Relaxed structures: Mg2SiO4

Biaxial strain was applied to Mg2SiO4 in the (001) plane. Positive strain is tensile. The atoms and the rest of the lattice relaxed, so that the only stress is the imposed one.

Mg2SiO4 (Imma), relaxed in r2SCAN (VASP):
{"group": "Imma", "cell": {"a": 5.694, "b": 11.428, "c": 8.232}, "sites": [["Mg", "4a", 0, 0, 0], ["Mg", "4e", 0, 0.25, 0.9715], ["Mg", "8g", 0.25, 0.1277, 0.25], ["O", "4e", 0, 0.25, 0.2178], ["O", "4e", 0, 0.25, 0.7177], ["O", "8h", 0, 0.0093, 0.745], ["O", "16j", 0.2395, 0.1227, 0.5073], ["Si", "8h", 0, 0.1197, 0.6171]]}

Mg2SiO4 (Imma), +1.2% biaxial strain in the (001) plane, relaxed in r2SCAN (VASP):
{"group": "Imma", "cell": {"a": 5.763, "b": 11.565, "c": 8.161}, "sites": [["Mg", "4b", 0, 0, 0.5], ["Mg", "4e", 0, 0.25, 0.5289], ["Mg", "8g", 0.25, 0.1282, 0.25], ["O", "4e", 0, 0.25, 0.2815], ["O", "4e", 0, 0.25, 0.7833], ["O", "8h", 0, 0.0096, 0.7556], ["O", "16j", 0.2392, 0.1227, 0.9925], ["Si", "8h", 0, 0.1199, 0.8833]]}

Mg2SiO4 (Imma), +1.2% biaxial strain in the (001) plane, relaxed in PBEsol (VASP):
{"group": "Imma", "cell": {"a": 5.781, "b": 11.597, "c": 8.188}, "sites": [["Mg", "4b", 0, 0, 0.5], ["Mg", "4e", 0, 0.25, 0.5296], ["Mg", "8g", 0.25, 0.1282, 0.25], ["O", "4e", 0, 0.25, 0.2821], ["O", "4e", 0, 0.25, 0.7833], ["O", "8h", 0, 0.0093, 0.7553], ["O", "16j", 0.2397, 0.1227, 0.9928], ["Si", "8h", 0, 0.1196, 0.8836]]}

Mg2SiO4 (Imma), +2.4% biaxial strain in the (001) plane, relaxed in r2SCAN (VASP):
{"group": "Imma", "cell": {"a": 5.831, "b": 11.702, "c": 8.093}, "sites": [["Mg", "4a", 0, 0, 0], ["Mg", "4e", 0, 0.25, 0.9705], ["Mg", "8g", 0.25, 0.1287, 0.25], ["O", "4e", 0, 0.25, 0.219], ["O", "4e", 0, 0.25, 0.7156], ["O", "8h", 0, 0.0101, 0.7439], ["O", "16j", 0.2388, 0.1228, 0.5077], ["Si", "8h", 0, 0.1201, 0.6162]]}

Mg2SiO4 (Imma), +2.4% biaxial strain in the (001) plane, relaxed in PBEsol (VASP):
{"group": "Imma", "cell": {"a": 5.85, "b": 11.735, "c": 8.119}, "sites": [["Mg", "4a", 0, 0, 0], ["Mg", "4e", 0, 0.25, 0.9698], ["Mg", "8g", 0.25, 0.1288, 0.25], ["O", "4e", 0, 0.25, 0.2185], ["O", "4e", 0, 0.25, 0.7155], ["O", "8h", 0, 0.0097, 0.7441], ["O", "16j", 0.2394, 0.1227, 0.5075], ["Si", "8h", 0, 0.1198, 0.616]]}

Mg2SiO4 (Imma), +3.6% biaxial strain in the (001) plane, relaxed in r2SCAN (VASP):
{"group": "Imma", "cell": {"a": 5.899, "b": 11.839, "c": 8.03}, "sites": [["Mg", "4a", 0, 0, 0], ["Mg", "4e", 0, 0.25, 0.9699], ["Mg", "8g", 0.25, 0.1294, 0.25], ["O", "4e", 0, 0.25, 0.2193], ["O", "4e", 0, 0.25, 0.7144], ["O", "8h", 0, 0.0107, 0.7435], ["O", "16j", 0.2381, 0.1228, 0.5078], ["Si", "8h", 0, 0.1203, 0.6158]]}

Mg2SiO4 (Imma), +3.6% biaxial strain in the (001) plane, relaxed in PBEsol (VASP):
{"group": "Imma", "cell": {"a": 5.918, "b": 11.872, "c": 8.054}, "sites": [["Mg", "4a", 0, 0, 0], ["Mg", "4e", 0, 0.25, 0.9692], ["Mg", "8g", 0.25, 0.1294, 0.25], ["O", "4e", 0, 0.25, 0.2189], ["O", "4e", 0, 0.25, 0.7143], ["O", "8h", 0, 0.0103, 0.7436], ["O", "16j", 0.2388, 0.1228, 0.5077], ["Si", "8h", 0, 0.1201, 0.6155]]}

Mg2SiO4 (Imma), +3.6% biaxial strain in the (001) plane, other dimensions held, relaxed in r2SCAN (VASP):
{"group": "Imma", "cell": {"a": 5.899, "b": 11.839, "c": 8.232}, "sites": [["Mg", "4a", 0, 0, 0], ["Mg", "4e", 0, 0.25, 0.9694], ["Mg", "8g", 0.25, 0.1289, 0.25], ["O", "4e", 0, 0.25, 0.2161], ["O", "4e", 0, 0.25, 0.7131], ["O", "8h", 0, 0.0119, 0.7434], ["O", "16j", 0.2368, 0.1226, 0.5075], ["Si", "8h", 0, 0.1203, 0.6155]]}

Mg2SiO4 (Imma), +3.6% biaxial strain in the (001) plane, other dimensions held, relaxed in PBEsol (VASP):
{"group": "Imma", "cell": {"a": 5.918, "b": 11.872, "c": 8.261}, "sites": [["Mg", "4a", 0, 0, 0], ["Mg", "4e", 0, 0.25, 0.9686], ["Mg", "8g", 0.25, 0.1289, 0.25], ["O", "4e", 0, 0.25, 0.2154], ["O", "4e", 0, 0.25, 0.713], ["O", "8h", 0, 0.0116, 0.7436], ["O", "16j", 0.2374, 0.1226, 0.5072], ["Si", "8h", 0, 0.1201, 0.6152]]}
